Relaxed structures: In3GaSe4

A uniaxial stress strained In3GaSe4 along [11-20]. Positive strain is tensile. The atoms and the rest of the lattice relaxed, so that the only stress is the imposed one.

In3GaSe4 (R3m), relaxed in r2SCAN+D3(BJ)-ATM:
{"group": "R3m", "cell": {"a": 3.956, "c": 50.399}, "sites": [["Ga", "3a", 0, 0, 0.5006], ["In", "3a", 0, 0, 0.0008], ["In", "3a", 0, 0, 0.0561], ["In", "3a", 0, 0, 0.5525], ["Se", "3a", 0, 0, 0.3083], ["Se", "3a", 0, 0, 0.4152], ["Se", "3a", 0, 0, 0.8126], ["Se", "3a", 0, 0, 0.9116]]}

In3GaSe4 (R3m), -1.6% uniaxial strain along [11-20], relaxed in r2SCAN+D3(BJ):
{"group": "Cm", "cell": {"a": 6.874, "b": 3.888, "c": 16.953, "beta": 98.11}, "sites": [["Ga", "2a", 0.0005, 0.5, 0.4983], ["In", "2a", 0.441, 0.5, 0.8319], ["In", "2a", 0.4453, 0, 0.3426], ["In", "2a", 0.4987, 0.5, 0.9975], ["Se", "2a", 0.0831, 0.5, 0.7534], ["Se", "2a", 0.0875, 0, 0.2644], ["Se", "2a", 0.191, 0, 0.5629], ["Se", "2a", 0.1953, 0.5, 0.0758]]}

In3GaSe4 (R3m), -1.6% uniaxial strain along [11-20], relaxed in rVV10:
{"group": "Cm", "cell": {"a": 7.044, "b": 3.984, "c": 16.805, "beta": 98.41}, "sites": [["Ga", "2a", 0.4988, 0, 0.4995], ["In", "2a", 0.0002, 0, 0.0002], ["In", "2a", 0.0559, 0.5, 0.6598], ["In", "2a", 0.0596, 0, 0.1705], ["Se", "2a", 0.3029, 0, 0.92], ["Se", "2a", 0.3077, 0.5, 0.4328], ["Se", "2a", 0.4144, 0.5, 0.7397], ["Se", "2a", 0.4182, 0, 0.2506]]}

In3GaSe4 (R3m), -1.6% uniaxial strain along [11-20], relaxed in HSE06+D3(BJ):
{"group": "Cm", "cell": {"a": 6.81, "b": 3.851, "c": 16.479, "beta": 98.26}, "sites": [["Ga", "2a", 0.4993, 0, 0.4999], ["In", "2a", 0.0005, 0, 0.0006], ["In", "2a", 0.0558, 0.5, 0.6594], ["In", "2a", 0.0592, 0, 0.1696], ["Se", "2a", 0.303, 0, 0.9201], ["Se", "2a", 0.3079, 0.5, 0.4333], ["Se", "2a", 0.4142, 0.5, 0.7398], ["Se", "2a", 0.4178, 0, 0.2503]]}

In3GaSe4 (R3m), -0.8% uniaxial strain along [11-20], relaxed in r2SCAN+D3(BJ):
{"group": "Cm", "cell": {"a": 6.859, "b": 3.92, "c": 16.917, "beta": 97.95}, "sites": [["Ga", "2a", 0.4999, 0, 0.5015], ["In", "2a", 0.0009, 0, 0.0023], ["In", "2a", 0.0537, 0.5, 0.6576], ["In", "2a", 0.0577, 0, 0.1683], ["Se", "2a", 0.3063, 0, 0.9242], ["Se", "2a", 0.3107, 0.5, 0.4371], ["Se", "2a", 0.4122, 0.5, 0.7355], ["Se", "2a", 0.4163, 0, 0.2465]]}

In3GaSe4 (R3m), -0.8% uniaxial strain along [11-20], relaxed in rVV10:
{"group": "Cm", "cell": {"a": 7.029, "b": 4.016, "c": 16.756, "beta": 98.24}, "sites": [["Ga", "2a", 0.0008, 0.5, 0.5007], ["In", "2a", 0.4417, 0.5, 0.8293], ["In", "2a", 0.4453, 0, 0.3399], ["In", "2a", 0.4999, 0.5, 0.0001], ["Se", "2a", 0.0824, 0.5, 0.7494], ["Se", "2a", 0.0861, 0, 0.2602], ["Se", "2a", 0.1908, 0, 0.5672], ["Se", "2a", 0.1953, 0.5, 0.0801]]}

In3GaSe4 (R3m), -0.8% uniaxial strain along [11-20], relaxed in HSE06+D3(BJ):
{"group": "Cm", "cell": {"a": 6.795, "b": 3.883, "c": 16.438, "beta": 98.09}, "sites": [["Ga", "2a", 0.0004, 0.5, 0.5002], ["In", "2a", 0.442, 0.5, 0.8302], ["In", "2a", 0.4454, 0, 0.3404], ["In", "2a", 0.4998, 0.5, 0.9997], ["Se", "2a", 0.0828, 0.5, 0.7498], ["Se", "2a", 0.0863, 0, 0.2602], ["Se", "2a", 0.1905, 0, 0.5666], ["Se", "2a", 0.1952, 0.5, 0.0799]]}

In3GaSe4 (R3m), +0.8% uniaxial strain along [11-20], relaxed in r2SCAN+D3(BJ):
{"group": "Cm", "cell": {"a": 6.828, "b": 3.983, "c": 16.829, "beta": 97.59}, "sites": [["Ga", "2a", 0.001, 0.5, 0.5012], ["In", "2a", 0.0007, 0, 0.0019], ["In", "2a", 0.0514, 0.5, 0.658], ["In", "2a", 0.0545, 0, 0.1687], ["Se", "2a", 0.31, 0, 0.9243], ["Se", "2a", 0.3142, 0.5, 0.4371], ["Se", "2a", 0.4114, 0.5, 0.7354], ["Se", "2a", 0.4145, 0, 0.2465]]}

In3GaSe4 (R3m), +0.8% uniaxial strain along [11-20], relaxed in rVV10:
{"group": "Cm", "cell": {"a": 6.997, "b": 4.081, "c": 16.671, "beta": 97.83}, "sites": [["Ga", "2a", 0.0002, 0.5, 0.4989], ["In", "2a", 0.0521, 0.5, 0.6604], ["In", "2a", 0.0557, 0, 0.1711], ["In", "2a", 0.4998, 0.5, 0.9996], ["Se", "2a", 0.3086, 0, 0.92], ["Se", "2a", 0.3127, 0.5, 0.4328], ["Se", "2a", 0.4125, 0.5, 0.7397], ["Se", "2a", 0.4161, 0, 0.2506]]}

In3GaSe4 (R3m), +0.8% uniaxial strain along [11-20], relaxed in HSE06+D3(BJ):
{"group": "Cm", "cell": {"a": 6.763, "b": 3.945, "c": 16.365, "beta": 97.73}, "sites": [["Ga", "2a", 0.0002, 0.5, 0.4994], ["In", "2a", 0.0519, 0.5, 0.6599], ["In", "2a", 0.0553, 0, 0.1702], ["In", "2a", 0.5, 0.5, 0.0001], ["Se", "2a", 0.3088, 0, 0.9203], ["Se", "2a", 0.3128, 0.5, 0.4334], ["Se", "2a", 0.4126, 0.5, 0.7396], ["Se", "2a", 0.4161, 0, 0.2501]]}

In3GaSe4 (R3m), +1.6% uniaxial strain along [11-20], relaxed in r2SCAN+D3(BJ):
{"group": "Cm", "cell": {"a": 6.813, "b": 4.015, "c": 16.785, "beta": 97.38}, "sites": [["Ga", "2a", 0.4985, 0, 0.4991], ["In", "2a", 0.4468, 0.5, 0.831], ["In", "2a", 0.4498, 0, 0.3419], ["In", "2a", 0.4996, 0.5, 0.9982], ["Se", "2a", 0.0862, 0.5, 0.7535], ["Se", "2a", 0.0892, 0, 0.2647], ["Se", "2a", 0.1841, 0, 0.563], ["Se", "2a", 0.1881, 0.5, 0.0756]]}

In3GaSe4 (R3m), +1.6% uniaxial strain along [11-20], relaxed in rVV10:
{"group": "Cm", "cell": {"a": 6.981, "b": 4.114, "c": 16.623, "beta": 97.62}, "sites": [["Ga", "2a", 0.4992, 0, 0.5013], ["In", "2a", 0.0002, 0, 0.0006], ["In", "2a", 0.446, 0.5, 0.8286], ["In", "2a", 0.4491, 0, 0.3394], ["Se", "2a", 0.085, 0.5, 0.7494], ["Se", "2a", 0.0881, 0, 0.2604], ["Se", "2a", 0.1854, 0, 0.5673], ["Se", "2a", 0.1893, 0.5, 0.08]]}

In3GaSe4 (R3m), +1.6% uniaxial strain along [11-20], relaxed in r2SCAN+D3(BJ)-ATM:
{"group": "Cm", "cell": {"a": 6.821, "b": 4.019, "c": 16.861, "beta": 97.36}, "sites": [["Ga", "2a", 0.0016, 0.5, 0.5013], ["In", "2a", 0.0005, 0, 0.0021], ["In", "2a", 0.0501, 0.5, 0.6579], ["In", "2a", 0.0532, 0, 0.1686], ["Se", "2a", 0.3121, 0, 0.9251], ["Se", "2a", 0.3161, 0.5, 0.4377], ["Se", "2a", 0.4105, 0.5, 0.7347], ["Se", "2a", 0.4136, 0, 0.2458]]}

In3GaSe4 (R3m), +1.6% uniaxial strain along [11-20], relaxed in HSE06+D3(BJ):
{"group": "Cm", "cell": {"a": 6.747, "b": 3.976, "c": 16.322, "beta": 97.54}, "sites": [["Ga", "2a", 0.4994, 0, 0.5007], ["In", "2a", 0.0003, 0, 0.0002], ["In", "2a", 0.446, 0.5, 0.8296], ["In", "2a", 0.4494, 0, 0.3399], ["Se", "2a", 0.0846, 0.5, 0.7499], ["Se", "2a", 0.0879, 0, 0.2604], ["Se", "2a", 0.1854, 0, 0.5665], ["Se", "2a", 0.1894, 0.5, 0.0797]]}

In3GaSe4 (R3m), +1.6% uniaxial strain along [11-20], other dimensions held, relaxed in r2SCAN+D3(BJ):
{"group": "Cm", "cell": {"a": 6.844, "b": 4.015, "c": 16.873, "beta": 97.77}, "sites": [["Ga", "2a", 0.0007, 0.5, 0.5013], ["In", "2a", 0.0515, 0.5, 0.658], ["In", "2a", 0.0545, 0, 0.1686], ["In", "2a", 0.4997, 0.5, 0.002], ["Se", "2a", 0.3095, 0, 0.9251], ["Se", "2a", 0.3139, 0.5, 0.4379], ["Se", "2a", 0.4124, 0.5, 0.7346], ["Se", "2a", 0.4155, 0, 0.2456]]}

In3GaSe4 (R3m), +1.6% uniaxial strain along [11-20], other dimensions held, relaxed in rVV10:
{"group": "Cm", "cell": {"a": 7.013, "b": 4.114, "c": 16.716, "beta": 98.04}, "sites": [["Ga", "2a", 0.4999, 0, 0.499], ["In", "2a", 0.052, 0.5, 0.6605], ["In", "2a", 0.0554, 0, 0.1711], ["In", "2a", 0.4993, 0.5, 0.9996], ["Se", "2a", 0.3084, 0, 0.9208], ["Se", "2a", 0.3124, 0.5, 0.4334], ["Se", "2a", 0.4135, 0.5, 0.739], ["Se", "2a", 0.4169, 0, 0.2499]]}

In3GaSe4 (R3m), +1.6% uniaxial strain along [11-20], other dimensions held, relaxed in HSE06+D3(BJ):
{"group": "Cm", "cell": {"a": 6.779, "b": 3.976, "c": 16.406, "beta": 97.92}, "sites": [["Ga", "2a", 0.4999, 0, 0.4996], ["In", "2a", 0.0516, 0.5, 0.66], ["In", "2a", 0.0551, 0, 0.1701], ["In", "2a", 0.4995, 0.5, 0.0001], ["Se", "2a", 0.3087, 0, 0.921], ["Se", "2a", 0.3126, 0.5, 0.4341], ["Se", "2a", 0.4134, 0.5, 0.7389], ["Se", "2a", 0.4168, 0, 0.2493]]}
